SrSc2SnO6 (R32)

This crystal was built from SrSc2HfO6 (R32; itself made from LaAlO3 by substitution) by replacing Hf by Sn.

How was it computed?
The DFT code relaxed the cell in PBEsol, with the DFT code's soft PAW datasets, plane waves to 420 eV, Gaussian smearing of 0.1 eV. That geometry also served for the hybrid HSE06. A copy was also relaxed with the machine-learned potential MACE-MPA-0.

Computing times, on virtual CPUs of a shared Intel Xeon (Granite Rapids) server
Method | k-points | One run
PBEsol | 7×7×7 | 24 s on 1 CPU
r2SCAN | 7×7×7 | 56 s on 1 CPU
HSE06 | 4×4×4 | 3.8 min on 1 CPU
MACE-MPA-0 | n/a | under 1 s on 1 CPU
One run is the wall time to compute the 10-atom cell from scratch, at fixed geometry with those k-points, plus any analysis of its bands, orbitals and charges, which differs between methods.

A machine-learned potential finds that this structure, once disturbed, distorts and gains at least 107 meV per atom.

Where are the atoms?
The crystal is trigonal (R32). Its primitive cell in extended XYZ format, in Å:
10
Lattice="2.8054 1.6197 4.6687 -2.8054 1.6197 4.6687 0 -3.2394 4.6687" pbc="T T T"
O 1.812 -0.1 4.669
O -0.993 -1.519 4.669
O -0.819 1.62 4.669
O 1.184 2.05 7.003
O -2.368 0 7.003
O 1.184 -2.05 7.003
Sc 0 0 10.586
Sc 0 0 3.42
Sr 0 0 7.003
Sn 0 0 0

Sr has 3 O at 2.37 Å; Sc has 6 O at 2.00 to 2.20 Å; Sn has 3 O at 1.99 Å.

What does the calculation predict?
Property | PBEsol | HSE06 | MACE-MPA-0
Band gap (eV) | 1.41 | 2.82 | n/a
Formation energy (eV/atom) | −2.772 | n/a | −2.818
Volume per atom (Å³) | 12.73 | n/a | 13.44
Harmonic-mean electron mass (m_e) | 0.403 | n/a | n/a
Highest TO phonon at Γ (cm⁻¹) | 726 | n/a | 703

In PBEsol the gap is nearly direct; the valence edge is mainly O p; the conduction edge is mainly O p and Sn s.

What is known of its stability?
At 0 K, PBEsol finds it unstable, with imaginary vibration at the zone centre (down to 184i cm⁻¹).